Relaxed structures: Ga2AlP2As

Films of Ga2AlP2As with (010) faces were cut to different thicknesses. Each has the bulk's composition, and bare surfaces. Indices refer to the conventional cell of the ordered crystal (Cm). The in-plane lattice was held at the bulk's, and all atoms relaxed.

The (010) surface of Ga2AlP2As (Cm), 3.9 Å film, relaxed in PBEsol (VASP):
12
Lattice="11.7105 0.0001 0 -0.0019 5.5176 0 0 0 14.9525" pbc="T T F"
As 7.802 3.924 6.159
P 3.882 3.913 6.337
P 0.023 3.925 6.359
Ga 5.823 2.961 7.185
Al 9.784 2.972 7.211
Ga 1.956 2.996 7.263
Al 3.93 0.213 7.741
Ga 7.812 0.237 7.689
Ga 11.679 0.202 7.767
P 5.879 1.166 8.593
P 9.738 1.155 8.615
As 1.948 1.165 8.794

The (010) surface of Ga2AlP2As (Cm), 5.9 Å film, relaxed in PBEsol (VASP):
18
Lattice="11.7105 0.0001 0 -0.0019 5.5176 0 0 0 16.9051" pbc="T T F"
As 7.798 4.171 6.216
P 3.914 4.139 6.322
P 11.704 4.155 6.314
Ga 5.82 2.935 6.875
Al 9.795 2.939 6.87
Ga 1.948 3.028 6.857
As 1.947 1.175 8.453
P 5.861 1.179 8.453
P 9.758 1.179 8.453
Al 3.955 5.245 8.453
Ga 11.653 5.247 8.453
Ga 7.805 5.313 8.453
Ga 5.82 2.935 10.03
Al 9.795 2.939 10.035
Ga 1.948 3.028 10.048
P 3.914 4.139 10.583
P 11.704 4.155 10.591
As 7.798 4.171 10.689

The (010) surface of Ga2AlP2As (Cm), 7.8 Å film, relaxed in PBEsol (VASP):
24
Lattice="11.7105 0.0001 0 -0.0019 5.5176 0 0 0 18.8576" pbc="T T F"
As 7.796 4.169 6.19
P 3.908 4.133 6.304
P 0 4.164 6.316
Ga 5.82 2.997 6.974
Al 9.795 3.019 6.988
Ga 1.946 3.071 6.956
Al 3.951 5.329 8.337
Ga 7.804 5.434 8.311
Ga 11.662 5.346 8.359
As 1.955 1.238 8.511
P 5.848 1.24 8.499
P 9.765 1.244 8.507
As 7.809 3.997 10.347
P 3.909 4.003 10.351
P 11.703 3.999 10.359
Ga 5.807 2.587 10.499
Al 9.807 2.57 10.521
Ga 1.949 2.675 10.547
Ga 11.676 0.238 11.884
Al 3.941 0.26 11.87
Ga 7.802 0.312 11.902
P 5.856 1.406 12.542
P 9.764 1.374 12.553
As 1.942 1.41 12.668
